Relaxed structures: TaRhNiCu

In TaRhNiCu, every Cu atom was replaced by Li, Mn or Au. Each began in the structure of TaRhNiCu, and the atoms and the lattice relaxed within its symmetry.

TaRhNiCu (I-4m2), relaxed in WC (GPAW):
{"group": "I-4m2", "cell": {"a": 3.802, "c": 7.326}, "sites": [["Cu", "2b", 0, 0, 0.5], ["Ni", "2d", 0, 0.5, 0.75], ["Rh", "2c", 0, 0.5, 0.25], ["Ta", "2a", 0, 0, 0]]}

TaRhNiCu (I-4m2), relaxed in HSE12s (our DFT code):
{"group": "I-4m2", "cell": {"a": 3.827, "c": 7.196}, "sites": [["Cu", "2b", 0, 0, 0.5], ["Ni", "2d", 0, 0.5, 0.75], ["Rh", "2c", 0, 0.5, 0.25], ["Ta", "2a", 0, 0, 0]]}

TaRhNiCu (I-4m2), relaxed in optB88-vdW (SIESTA):
{"group": "I-4m2", "cell": {"a": 3.857, "c": 7.329}, "sites": [["Cu", "2b", 0, 0, 0.5], ["Ni", "2d", 0, 0.5, 0.75], ["Rh", "2c", 0, 0.5, 0.25], ["Ta", "2a", 0, 0, 0]]}

TaRhNiLi (I-4m2), relaxed in PBEsol (our DFT code):
{"group": "I-4m2", "cell": {"a": 3.959, "c": 6.726}, "sites": [["Li", "2b", 0, 0, 0.5], ["Ni", "2d", 0, 0.5, 0.75], ["Rh", "2c", 0, 0.5, 0.25], ["Ta", "2a", 0, 0, 0]]}

TaRhNiLi (I-4m2), relaxed in r2SCAN+rVV10 (our DFT code):
{"group": "I-4m2", "cell": {"a": 3.978, "c": 6.695}, "sites": [["Li", "2b", 0, 0, 0.5], ["Ni", "2d", 0, 0.5, 0.75], ["Rh", "2c", 0, 0.5, 0.25], ["Ta", "2a", 0, 0, 0]]}

TaRhNiLi (I-4m2), relaxed in HSE06 (our DFT code):
{"group": "I-4m2", "cell": {"a": 3.973, "c": 6.719}, "sites": [["Li", "2b", 0, 0, 0.5], ["Ni", "2d", 0, 0.5, 0.75], ["Rh", "2c", 0, 0.5, 0.25], ["Ta", "2a", 0, 0, 0]]}

TaRhNiMn (I-4m2), spin-polarized, not the ground state, relaxed in r2SCAN (our DFT code):
{"group": "I-4m2", "cell": {"a": 3.902, "c": 7.3}, "sites": [["Mn", "2b", 0, 0, 0.5], ["Ni", "2d", 0, 0.5, 0.75], ["Rh", "2c", 0, 0.5, 0.25], ["Ta", "2a", 0, 0, 0]]}

TaRhNiMn (I-4m2), spin-polarized, not the ground state, relaxed in PBEsol (our DFT code):
{"group": "I-4m2", "cell": {"a": 3.762, "c": 7.479}, "sites": [["Mn", "2b", 0, 0, 0.5], ["Ni", "2d", 0, 0.5, 0.75], ["Rh", "2c", 0, 0.5, 0.25], ["Ta", "2a", 0, 0, 0]]}

TaRhNiMn (I-4m2), spin-polarized, not the ground state, relaxed in r2SCAN+rVV10 (our DFT code):
{"group": "I-4m2", "cell": {"a": 3.882, "c": 7.296}, "sites": [["Mn", "2b", 0, 0, 0.5], ["Ni", "2d", 0, 0.5, 0.75], ["Rh", "2c", 0, 0.5, 0.25], ["Ta", "2a", 0, 0, 0]]}

TaRhNiAu (I-4m2), relaxed in PBEsol (our DFT code):
{"group": "I-4m2", "cell": {"a": 3.914, "c": 7.505}, "sites": [["Au", "2b", 0, 0, 0.5], ["Ni", "2d", 0, 0.5, 0.75], ["Rh", "2c", 0, 0.5, 0.25], ["Ta", "2a", 0, 0, 0]]}

TaRhNiAu (I-4m2), relaxed in WC (GPAW):
{"group": "I-4m2", "cell": {"a": 3.931, "c": 7.548}, "sites": [["Au", "2b", 0, 0, 0.5], ["Ni", "2d", 0, 0.5, 0.75], ["Rh", "2c", 0, 0.5, 0.25], ["Ta", "2a", 0, 0, 0]]}

TaRhNiAu (I-4m2), relaxed in r2SCAN+rVV10 (our DFT code):
{"group": "I-4m2", "cell": {"a": 3.921, "c": 7.507}, "sites": [["Au", "2b", 0, 0, 0.5], ["Ni", "2d", 0, 0.5, 0.75], ["Rh", "2c", 0, 0.5, 0.25], ["Ta", "2a", 0, 0, 0]]}

TaRhNiAu (I-4m2), relaxed in HSE12s (our DFT code):
{"group": "I-4m2", "cell": {"a": 3.925, "c": 7.475}, "sites": [["Au", "2b", 0, 0, 0.5], ["Ni", "2d", 0, 0.5, 0.75], ["Rh", "2c", 0, 0.5, 0.25], ["Ta", "2a", 0, 0, 0]]}

TaRhNiAu (I-4m2), relaxed in HSE06 (our DFT code):
{"group": "I-4m2", "cell": {"a": 3.929, "c": 7.506}, "sites": [["Au", "2b", 0, 0, 0.5], ["Ni", "2d", 0, 0.5, 0.75], ["Rh", "2c", 0, 0.5, 0.25], ["Ta", "2a", 0, 0, 0]]}

TaRhNiAu (I-4m2), relaxed in optB88-vdW (SIESTA):
{"group": "I-4m2", "cell": {"a": 3.983, "c": 7.571}, "sites": [["Au", "2b", 0, 0, 0.5], ["Ni", "2d", 0, 0.5, 0.75], ["Rh", "2c", 0, 0.5, 0.25], ["Ta", "2a", 0, 0, 0]]}

TaRhNiLi (I-4m2), held on the lattice of TaRhNiCu, spin-polarized, relaxed in r2SCAN (our DFT code):
{"group": "I-4m2", "cell": {"a": 3.812, "c": 7.296}, "sites": [["Li", "2b", 0, 0, 0.5], ["Ni", "2d", 0, 0.5, 0.75], ["Rh", "2c", 0, 0.5, 0.25], ["Ta", "2a", 0, 0, 0]]}

TaRhNiLi (I-4m2), held on the lattice of TaRhNiCu, spin-polarized, relaxed in PBEsol (our DFT code):
{"group": "I-4m2", "cell": {"a": 3.789, "c": 7.295}, "sites": [["Li", "2b", 0, 0, 0.5], ["Ni", "2d", 0, 0.5, 0.75], ["Rh", "2c", 0, 0.5, 0.25], ["Ta", "2a", 0, 0, 0]]}

TaRhNiLi (I-4m2), held on the lattice of TaRhNiCu, spin-polarized, relaxed in r2SCAN+rVV10 (our DFT code):
{"group": "I-4m2", "cell": {"a": 3.797, "c": 7.283}, "sites": [["Li", "2b", 0, 0, 0.5], ["Ni", "2d", 0, 0.5, 0.75], ["Rh", "2c", 0, 0.5, 0.25], ["Ta", "2a", 0, 0, 0]]}
